Relaxed structures: Hf4AlC2Te

In Hf4AlC2Te, every Al atom was replaced by Cr or Ga. Each began in the structure of Hf4AlC2Te, and the atoms and the lattice relaxed within its symmetry.

Hf4AlC2Te (P-6m2), relaxed in PBEsol (GPAW):
{"group": "P-6m2", "cell": {"a": 3.361, "c": 13.692}, "sites": [["Al", "1a", 0, 0, 0], ["C", "2i", "2/3", "1/3", 0.255], ["Hf", "2g", 0, 0, 0.3428], ["Hf", "2h", "1/3", "2/3", 0.1669], ["Te", "1d", "1/3", "2/3", 0.5]]}

Hf4AlC2Te (P-6m2), relaxed in rMS-RPBEl (VASP):
{"group": "P-6m2", "cell": {"a": 3.372, "c": 13.781}, "sites": [["Al", "1a", 0, 0, 0], ["C", "2i", "2/3", "1/3", 0.2553], ["Hf", "2g", 0, 0, 0.3427], ["Hf", "2h", "1/3", "2/3", 0.1679], ["Te", "1d", "1/3", "2/3", 0.5]]}

Hf4CrC2Te (P-6m2), spin-polarized, relaxed in r2SCAN (VASP) (doubtful):
{"group": "P-6m2", "cell": {"a": 3.362, "c": 13.891}, "sites": [["C", "2i", "2/3", "1/3", 0.2586], ["Cr", "1a", 0, 0, 0], ["Hf", "2g", 0, 0, 0.3425], ["Hf", "2h", "1/3", "2/3", 0.1658], ["Te", "1d", "1/3", "2/3", 0.5]]}

Hf4CrC2Te (P-6m2), spin-polarized, relaxed in rMS-RPBEl (VASP) (doubtful):
{"group": "P-6m2", "cell": {"a": 3.346, "c": 13.932}, "sites": [["C", "2i", "2/3", "1/3", 0.2576], ["Cr", "1a", 0, 0, 0], ["Hf", "2g", 0, 0, 0.3432], ["Hf", "2h", "1/3", "2/3", 0.1659], ["Te", "1d", "1/3", "2/3", 0.5]]}

Hf4GaC2Te (P-6m2), relaxed in r2SCAN (VASP):
{"group": "P-6m2", "cell": {"a": 3.39, "c": 13.503}, "sites": [["C", "2i", "2/3", "1/3", 0.2514], ["Ga", "1a", 0, 0, 0], ["Hf", "2g", 0, 0, 0.3402], ["Hf", "2h", "1/3", "2/3", 0.1622], ["Te", "1d", "1/3", "2/3", 0.5]]}

Hf4GaC2Te (P-6m2), relaxed in rMS-RPBEl (VASP):
{"group": "P-6m2", "cell": {"a": 3.375, "c": 13.578}, "sites": [["C", "2i", "2/3", "1/3", 0.2514], ["Ga", "1a", 0, 0, 0], ["Hf", "2g", 0, 0, 0.3406], ["Hf", "2h", "1/3", "2/3", 0.163], ["Te", "1d", "1/3", "2/3", 0.5]]}

Hf4CrC2Te (P-6m2), held on the lattice of Hf4AlC2Te, spin-polarized, relaxed in PBEsol (GPAW):
{"group": "P-6m2", "cell": {"a": 3.36, "c": 13.693}, "sites": [["C", "2i", "2/3", "1/3", 0.2545], ["Cr", "1a", 0, 0, 0], ["Hf", "2g", 0, 0, 0.3405], ["Hf", "2h", "1/3", "2/3", 0.159], ["Te", "1d", "1/3", "2/3", 0.5]]}

Hf4CrC2Te (P-6m2), held on the lattice of Hf4AlC2Te, spin-polarized, relaxed in r2SCAN (VASP):
{"group": "P-6m2", "cell": {"a": 3.384, "c": 13.702}, "sites": [["C", "2i", "2/3", "1/3", 0.2584], ["Cr", "1a", 0, 0, 0], ["Hf", "2g", 0, 0, 0.3423], ["Hf", "2h", "1/3", "2/3", 0.1647], ["Te", "1d", "1/3", "2/3", 0.5]]}

Hf4CrC2Te (P-6m2), held on the lattice of Hf4AlC2Te, spin-polarized, relaxed in rMS-RPBEl (VASP):
{"group": "P-6m2", "cell": {"a": 3.372, "c": 13.781}, "sites": [["C", "2i", "2/3", "1/3", 0.2574], ["Cr", "1a", 0, 0, 0], ["Hf", "2g", 0, 0, 0.3428], ["Hf", "2h", "1/3", "2/3", 0.1651], ["Te", "1d", "1/3", "2/3", 0.5]]}
